Crystal record: Sn4TeSSe6 (Cm)

Sn4TeSSe6 was derived from Sn2SSe3 (C2/m; itself made from SnSe2 by substitution) by replacing 50% of the S by Te in an ordered pattern.

Method
VASP relaxed the cell in PBE+D3(BJ), with PBE PAW potentials (S, Se, Sn_d, Te), a 450 eV cutoff, Gaussian smearing of 0.1 eV. That geometry also served for r2SCAN+D3(BJ) (VASP).

Computing times, on virtual CPUs of a shared server
Method | k-points | One run
PBE+D3(BJ) (VASP) | 8×5×8 | 3 min on 8 CPUs
r2SCAN+D3(BJ) (VASP) | 8×5×8 | 5.7 min on 4 CPUs
One run is the wall time to compute the 12-atom cell from scratch, at fixed geometry with those k-points, plus any analysis of its bands, orbitals and charges, which differs between methods.

Spin-orbit coupling is left out of the properties listed below, though the crystal holds Te. The formation energy's elemental references include the S8 molecule.

Structure
The crystal is monoclinic (Cm). Its primitive cell in POSCAR format:
Sn4TeSSe6
1.0
0 -3.856 0
-6.6739 0 0.001
3.3199 1.928 -12.0494
Te S Se Sn
1 1 6 4
Direct
0.1785 0.5138 0.357
0.8141 0.4798 0.6283
0.0643 0.7371 0.1286
0.6895 0.0186 0.379
0.563 0.2244 0.1261
0.3222 0.9895 0.6444
0.9323 0.2718 0.8645
0.4307 0.7595 0.8615
0.2544 0.2537 0.5088
0.7562 0.7559 0.5125
0.4993 0.5004 0.9987
0.9954 0.9955 0.9907

Stability
Its PBE+D3(BJ) energy of mixing from Sn2SSe3 and Sn2TeSe3 in the C2/m structure is +10 meV/atom.

Properties
Band gap (eV): PBE+D3(BJ) gives 0.00, r2SCAN+D3(BJ) gives 0.14
Formation energy (eV/atom): PBE+D3(BJ) gives −0.338
Volume per atom (Å³): PBE+D3(BJ) gives 25.84

It has no band gap in PBE+D3(BJ).